Relaxed structures: Mg4AgIn5

Films of Mg4AgIn5 with (110) faces were cut to different thicknesses. Each has the bulk's composition, and bare surfaces. The in-plane lattice was held at the bulk's, and all atoms relaxed.

The (110) surface of Mg4AgIn5 (P4/mmm), 4.5 Å film, relaxed in r2SCAN:
20
Lattice="21.5616 0 0 0 4.5339 0 0 0 15.2642" pbc="T T F"
In 1.781 0 6.394
In 6.232 0 6.4
In 15.329 0 6.4
In 19.78 0 6.394
Ag 0 2.267 6.438
In 10.781 0 6.632
Mg 4.034 2.267 6.554
Mg 8.382 2.267 6.556
Mg 13.18 2.267 6.556
Mg 17.527 2.267 6.554
In 10.781 2.267 8.632
Mg 4.034 0 8.71
Mg 8.382 0 8.708
Mg 13.18 0 8.708
Mg 17.527 0 8.71
Ag 0 0 8.826
In 1.781 2.267 8.87
In 6.232 2.267 8.864
In 15.329 2.267 8.864
In 19.78 2.267 8.87

The (110) surface of Mg4AgIn5 (P4/mmm), 4.5 Å film, relaxed in PBEsol:
20
Lattice="21.317 0 0 0 4.529 0 0 0 15.2642" pbc="T T F"
In 1.726 0 6.378
In 6.153 0 6.418
In 15.164 0 6.418
In 19.591 0 6.378
Ag 0 2.264 6.445
Mg 3.947 2.264 6.541
Mg 8.316 2.264 6.538
Mg 13.001 2.264 6.538
Mg 17.37 2.264 6.541
In 10.658 0 6.614
Mg 3.947 0 8.723
Mg 8.316 0 8.726
Mg 13.001 0 8.726
Mg 17.37 0 8.723
In 10.658 2.264 8.65
Ag 0 0 8.819
In 6.153 2.264 8.847
In 15.164 2.264 8.847
In 1.726 2.264 8.887
In 19.591 2.264 8.887

The (110) surface of Mg4AgIn5 (P4/mmm), 6.8 Å film, relaxed in r2SCAN:
30
Lattice="21.5616 0 0 0 4.5339 0 0 0 17.5283" pbc="T T F"
In 6.464 0 6.387
In 10.781 0 6.4
In 15.098 0 6.387
In 1.978 0 6.482
In 19.583 0 6.482
Mg 4.33 2.267 6.487
Mg 8.602 2.267 6.472
Mg 12.96 2.267 6.472
Mg 17.232 2.267 6.487
Ag 0 2.267 6.898
Ag 0 0 8.764
Mg 4.333 0 8.764
Mg 8.61 0 8.764
Mg 12.952 0 8.764
Mg 17.229 0 8.764
In 2.222 2.267 8.764
In 6.471 2.267 8.764
In 10.781 2.267 8.764
In 15.091 2.267 8.764
In 19.339 2.267 8.764
Ag 0 2.267 10.631
In 1.978 0 11.046
In 19.583 0 11.046
Mg 4.33 2.267 11.041
Mg 17.232 2.267 11.041
In 6.464 0 11.141
In 10.781 0 11.128
In 15.098 0 11.141
Mg 8.602 2.267 11.057
Mg 12.96 2.267 11.057

The (110) surface of Mg4AgIn5 (P4/mmm), 6.8 Å film, relaxed in PBEsol:
30
Lattice="21.317 0 0 0 4.529 0 0 0 17.5283" pbc="T T F"
In 1.831 0 6.383
In 6.284 0 6.434
In 10.658 0 6.434
In 15.033 0 6.434
In 19.486 0 6.383
Mg 4.102 2.264 6.458
Mg 8.476 2.264 6.474
Mg 12.841 2.264 6.474
Mg 17.215 2.264 6.458
Ag 0 2.264 6.748
Ag 0 0 8.764
Mg 4.107 0 8.764
Mg 8.472 0 8.764
Mg 12.845 0 8.764
Mg 17.21 0 8.764
In 2.036 2.264 8.764
In 6.297 2.264 8.764
In 10.658 2.264 8.764
In 15.02 2.264 8.764
In 19.281 2.264 8.764
Ag 0 2.264 10.78
In 1.831 0 11.145
In 6.284 0 11.095
In 10.658 0 11.094
In 15.033 0 11.095
In 19.486 0 11.145
Mg 4.102 2.264 11.07
Mg 8.476 2.264 11.054
Mg 12.841 2.264 11.054
Mg 17.215 2.264 11.07

The (110) surface of Mg4AgIn5 (P4/mmm), 9.1 Å film, relaxed in r2SCAN:
40
Lattice="21.5616 0 0 0 4.5339 0 0 0 19.7925" pbc="T T F"
In 6.375 0 6.329
In 15.187 0 6.329
In 1.844 0 6.353
In 10.781 0 6.374
In 19.718 0 6.353
Mg 4.136 2.267 6.463
Mg 8.594 2.267 6.454
Mg 12.967 2.267 6.454
Mg 17.426 2.267 6.463
Ag 0 2.267 6.839
Mg 4.277 0 8.738
Mg 17.285 0 8.738
In 6.398 2.267 8.668
In 10.781 2.267 8.703
In 15.164 2.267 8.668
Mg 8.581 0 8.752
Mg 12.981 0 8.752
In 2.091 2.267 8.784
In 19.471 2.267 8.784
Ag 0 0 8.877
Ag 0 2.267 10.916
In 2.091 0 11.009
In 19.471 0 11.009
Mg 8.581 2.267 11.041
Mg 12.981 2.267 11.041
In 6.398 0 11.125
In 10.781 0 11.089
In 15.164 0 11.125
Mg 4.277 2.267 11.054
Mg 17.285 2.267 11.054
Ag 0 0 12.954
Mg 4.136 0 13.329
Mg 8.594 0 13.339
Mg 12.967 0 13.339
Mg 17.426 0 13.329
In 1.844 2.267 13.44
In 10.781 2.267 13.419
In 19.718 2.267 13.44
In 6.375 2.267 13.463
In 15.187 2.267 13.463

The (110) surface of Mg4AgIn5 (P4/mmm), 9.1 Å film, relaxed in PBEsol:
40
Lattice="21.317 0 0 0 4.529 0 0 0 19.7925" pbc="T T F"
In 1.765 0 6.323
In 6.281 0 6.334
In 15.036 0 6.334
In 19.552 0 6.323
In 10.658 0 6.389
Mg 4.041 2.264 6.431
Mg 8.486 2.264 6.418
Mg 12.831 2.264 6.418
Mg 17.276 2.264 6.431
Ag 0 2.264 6.772
Mg 4.177 0 8.729
Mg 8.47 0 8.747
Mg 12.847 0 8.747
Mg 17.14 0 8.729
In 6.301 2.264 8.674
In 10.658 2.264 8.715
In 15.016 2.264 8.674
In 2.016 2.264 8.777
In 19.301 2.264 8.777
Ag 0 0 8.86
Ag 0 2.264 10.932
In 2.016 0 11.015
In 19.301 0 11.015
Mg 8.47 2.264 11.045
Mg 12.847 2.264 11.045
In 6.301 0 11.118
In 10.658 0 11.077
In 15.016 0 11.118
Mg 4.177 2.264 11.064
Mg 17.14 2.264 11.064
Ag 0 0 13.02
Mg 4.041 0 13.362
Mg 8.486 0 13.374
Mg 12.831 0 13.374
Mg 17.276 0 13.362
In 10.658 2.264 13.403
In 1.765 2.264 13.47
In 6.281 2.264 13.459
In 15.036 2.264 13.459
In 19.552 2.264 13.47
